Relaxed structures: Zr2ZnAl

In Zr2ZnAl, every Al atom was replaced by Si, Ga or Ge. Each began in the structure of Zr2ZnAl, and the atoms and the lattice relaxed within its symmetry.

Zr2ZnAl (P4/mmm), relaxed in r2SCAN (our DFT code):
{"group": "P4/mmm", "cell": {"a": 3.047, "c": 8.076}, "sites": [["Al", "1d", 0.5, 0.5, 0.5], ["Zn", "1c", 0.5, 0.5, 0], ["Zr", "2g", 0, 0, 0.2459]]}

Zr2ZnAl (P4/mmm), relaxed in optPBE-vdW (VASP):
{"group": "P4/mmm", "cell": {"a": 3.057, "c": 8.162}, "sites": [["Al", "1d", 0.5, 0.5, 0.5], ["Zn", "1c", 0.5, 0.5, 0], ["Zr", "2g", 0, 0, 0.2475]]}

Zr2ZnSi (P4/mmm), unstable to distortion according to a learned potential, relaxed in PBEsol (our DFT code):
{"group": "P4/mmm", "cell": {"a": 2.982, "c": 7.868}, "sites": [["Si", "1d", 0.5, 0.5, 0.5], ["Zn", "1c", 0.5, 0.5, 0], ["Zr", "2g", 0, 0, 0.2613]]}

Zr2ZnSi (P4/mmm), unstable to distortion according to a learned potential, relaxed in optPBE-vdW (VASP):
{"group": "P4/mmm", "cell": {"a": 3.036, "c": 7.986}, "sites": [["Si", "1d", 0.5, 0.5, 0.5], ["Zn", "1c", 0.5, 0.5, 0], ["Zr", "2g", 0, 0, 0.262]]}

Zr2ZnGa (P4/mmm), relaxed in PBEsol (our DFT code):
{"group": "P4/mmm", "cell": {"a": 3.019, "c": 7.868}, "sites": [["Ga", "1d", 0.5, 0.5, 0.5], ["Zn", "1c", 0.5, 0.5, 0], ["Zr", "2g", 0, 0, 0.2498]]}

Zr2ZnGa (P4/mmm), relaxed in optPBE-vdW (VASP):
{"group": "P4/mmm", "cell": {"a": 3.07, "c": 8.005}, "sites": [["Ga", "1d", 0.5, 0.5, 0.5], ["Zn", "1c", 0.5, 0.5, 0], ["Zr", "2g", 0, 0, 0.2503]]}

Zr2ZnGe (P4/mmm), relaxed in PBEsol (our DFT code):
{"group": "P4/mmm", "cell": {"a": 3.027, "c": 7.856}, "sites": [["Ge", "1d", 0.5, 0.5, 0.5], ["Zn", "1c", 0.5, 0.5, 0], ["Zr", "2g", 0, 0, 0.2526]]}

Zr2ZnGe (P4/mmm), relaxed in optPBE-vdW (VASP):
{"group": "P4/mmm", "cell": {"a": 3.08, "c": 7.991}, "sites": [["Ge", "1d", 0.5, 0.5, 0.5], ["Zn", "1c", 0.5, 0.5, 0], ["Zr", "2g", 0, 0, 0.253]]}

Zr2ZnGa (P4/mmm), held on the lattice of Zr2ZnAl, relaxed in r2SCAN (our DFT code):
{"group": "P4/mmm", "cell": {"a": 3.047, "c": 8.077}, "sites": [["Ga", "1d", 0.5, 0.5, 0.5], ["Zn", "1c", 0.5, 0.5, 0], ["Zr", "2g", 0, 0, 0.2504]]}

Zr2ZnGa (P4/mmm), held on the lattice of Zr2ZnAl, relaxed in PBEsol (our DFT code):
{"group": "P4/mmm", "cell": {"a": 3.014, "c": 8.032}, "sites": [["Ga", "1d", 0.5, 0.5, 0.5], ["Zn", "1c", 0.5, 0.5, 0], ["Zr", "2g", 0, 0, 0.2506]]}

Zr2ZnGa (P4/mmm), held on the lattice of Zr2ZnAl, relaxed in optPBE-vdW (VASP):
{"group": "P4/mmm", "cell": {"a": 3.057, "c": 8.162}, "sites": [["Ga", "1d", 0.5, 0.5, 0.5], ["Zn", "1c", 0.5, 0.5, 0], ["Zr", "2g", 0, 0, 0.2509]]}
